La3FeRu2Co6 (C2/m)

This crystal was modelled from LaRuCo2 (R-3m) by replacing 33.3% of the Ru by Fe in an ordered pattern.

Method
Our DFT code relaxed the cell in r2SCAN, with our DFT code's soft PAW datasets, plane waves to 500 eV, Gaussian smearing of 0.1 eV. A copy was also relaxed with the hybrid HSE06 (our DFT code) and PBEsol (our DFT code).

Computing times, on virtual CPUs of a shared AMD EPYC server
Method | k-points | One run
r2SCAN (our DFT code) | 6×6×6 | 3.2 min on 2 CPUs
PBEsol (our DFT code) | 6×6×6 | 2 min on 2 CPUs
r2SCAN-L (VASP) | 6×6×6 | not given
r2SCAN+rVV10 (our DFT code) | 6×6×6 | 2.2 min on 2 CPUs
HSE12 (our DFT code) | 6×6×6 | 3.9 min on 16 CPUs
HSE06 (our DFT code) | 6×6×6 | 3.7 min on 16 CPUs
PBEsol+DMFT (w2dynamics) | 6×6×6 | not given
One run is the wall time to compute the 12-atom cell from scratch, at fixed geometry with those k-points, plus any analysis of its bands, orbitals and charges, which differs between methods. DMFT's k-points and times are for primitive cells, which can have fewer atoms, and one run covers its bands and all the iterations of its loop.

r2SCAN tends to overstate a metal's moments. HSE06 tends to make a metal's bands too wide and its moments too large, so a GGA is often nearer to measurement. Bulk La3FeRu2Co6 was computed with parallel spins. At its relaxed geometry under PBEsol, the lower of two antiparallel starts ends within 15 meV per magnetic atom, so the true order is left open. That test may not hold for r2SCAN, which finds much larger moments.

Properties
Formation energy (eV/atom): r2SCAN gives −0.007, HSE06 gives −0.122, PBEsol gives 0.013
Spin moment per atom (μB): r2SCAN gives 0.94, HSE06 gives 1.11, PBEsol gives 0.64
Volume per atom (Å³): r2SCAN gives 18.84, HSE06 gives 19.63, PBEsol gives 17.69
Bulk modulus (GPa): PBEsol gives 115

It has no band gap in r2SCAN. It has none in HSE12 or HSE06 either. Dynamical mean-field theory (PBEsol+DMFT in w2dynamics; U = 7.3 eV and J = 0.88 eV on Co d; U = 6.6 eV and J = 0.82 eV on Fe d; U = 4.7 eV and J = 0.62 eV on Ru d; no 4f states) describes the paramagnet at 600 K. Such results depend on U and J. The paramagnet is a metal whose carriers scatter off the localised d electrons of Fe, so no mass enhancement is given. It has unscreened d moments of up to 2.1 μB.

Stability
At 0 K, r2SCAN finds no imaginary vibration at the zone centre.

Structure
The crystal is monoclinic (C2/m). Its primitive cell in fractional coordinates:
a, b, c = 5.58, 6.97, 7.194 Å; α, β, γ = 69.79°, 102.38°, 69.01°
Co 0.7095 0.8561 0.6667
Co 0.0437 0.5208 0.3341
Co 0.3763 0.1882 0.9992
Co 0.2904 0.1451 0.3341
Co 0.6229 0.8126 0.9992
Co 0.9572 0.4772 0.6667
Fe 0.3333 0.1667 0.6667
Ru 0.6667 0.8333 0.3334
Ru 0 0.5 0.9999
La 0.0015 0.9985 0.003
La 0.3333 0.6667 0.6667
La 0.6651 0.3349 0.3303